Relaxed structures: CdZn4SeTe4

One point defect at a time was put into CdZn4SeTe4: Zn vacancy (site 1 of 4); Cd-on-Te antisite (site 4 of 4). The perfect cell has 30 atoms. Its lattice was held, and the atoms relaxed.

A neutral Cd-on-Te antisite (site 4 of 4) in CdZn4SeTe4 (Cm), 30-atom cell, relaxed in PBEsol (VASP):
30
Lattice="0 3.7134 -6.4319 0 7.4269 0 17.5823 1.2378 2.1439" pbc="T T T"
Te 4.269 4.918 -4.292
Zn 1.625 4.962 -4.272
Cd 12.458 4.95 -4.285
Te 15.24 4.951 -4.286
Zn 5.138 7.382 -4.283
Te 7.76 7.423 -4.312
Zn 16.129 7.425 -4.284
Zn 8.656 9.892 -4.307
Te 11.265 9.902 -4.288
Se 0.974 9.926 -4.247
Zn 5.189 3.709 -2.152
Te 7.796 3.708 -2.153
Zn 8.656 6.188 -2.159
Te 4.269 8.678 -2.175
Zn 16.111 3.719 -2.135
Se 0.997 6.202 -2.136
Te 11.268 6.192 -2.143
Zn 1.625 8.673 -2.127
Cd 12.458 8.667 -2.143
Te 15.24 8.667 -2.144
Se 0.997 2.476 0.016
Zn 8.656 2.463 -0.008
Te 11.268 2.475 0.003
Cd 4.242 4.943 -0.014
Zn 1.531 4.977 0.044
Cd 12.46 4.953 0.003
Te 15.241 4.957 0.01
Te 7.76 7.408 -0.015
Zn 16.129 7.431 0
Zn 5.138 7.454 -0.036
